Relaxed structures: SnSiSe4

Biaxial strain was applied to SnSiSe4 in the (001) plane. Positive strain is tensile. Indices refer to the conventional cell of the ordered crystal (C2). The atoms and the rest of the lattice relaxed, so that the only stress is the imposed one.

SnSiSe4 (C2), -0.5% biaxial strain in the (001) plane, relaxed in PBEsol (VASP):
{"group": "C2", "cell": {"a": 5.757, "b": 11.693, "c": 10.879, "beta": 95.56}, "sites": [["Se", "2a", 0, 0.5699, 0], ["Se", "2b", 0, 0.4396, 0.5], ["Se", "4c", 0.0926, 0.3291, 0.1642], ["Se", "4c", 0.0991, 0.9821, 0.2389], ["Se", "4c", 0.1855, 0.6825, 0.376], ["Si", "4c", 0.1431, 0.3469, 0.6781], ["Sn", "4c", 0.138, 0.6547, 0.8022]]}

SnSiSe4 (C2), +0.5% biaxial strain in the (001) plane, relaxed in PBEsol (VASP):
{"group": "C2", "cell": {"a": 5.815, "b": 11.811, "c": 10.802, "beta": 95.16}, "sites": [["Se", "2a", 0, 0.5699, 0], ["Se", "2b", 0, 0.439, 0.5], ["Se", "4c", 0.099, 0.3286, 0.1646], ["Se", "4c", 0.1051, 0.9818, 0.2394], ["Se", "4c", 0.1877, 0.6837, 0.3751], ["Si", "4c", 0.141, 0.3468, 0.6786], ["Sn", "4c", 0.1372, 0.6547, 0.801]]}

SnSiSe4 (C2), +1% biaxial strain in the (001) plane, relaxed in PBEsol (VASP):
{"group": "C2", "cell": {"a": 5.844, "b": 11.869, "c": 10.767, "beta": 94.98}, "sites": [["Se", "2a", 0, 0.5698, 0], ["Se", "2b", 0, 0.4386, 0.5], ["Se", "4c", 0.1018, 0.3282, 0.1647], ["Se", "4c", 0.1081, 0.9817, 0.2397], ["Se", "4c", 0.1885, 0.6843, 0.3747], ["Si", "4c", 0.14, 0.3468, 0.6789], ["Sn", "4c", 0.1368, 0.6547, 0.8004]]}

SnSiSe4 (C2), +1% biaxial strain in the (001) plane, other dimensions held, relaxed in PBEsol (VASP):
{"group": "C2", "cell": {"a": 5.844, "b": 11.869, "c": 10.842, "beta": 95.37}, "sites": [["Se", "2a", 0, 0.5705, 0], ["Se", "2b", 0, 0.4382, 0.5], ["Se", "4c", 0.0984, 0.3277, 0.1652], ["Se", "4c", 0.1092, 0.9818, 0.2389], ["Se", "4c", 0.1864, 0.6848, 0.3745], ["Si", "4c", 0.1398, 0.3466, 0.6787], ["Sn", "4c", 0.1368, 0.6549, 0.8017]]}
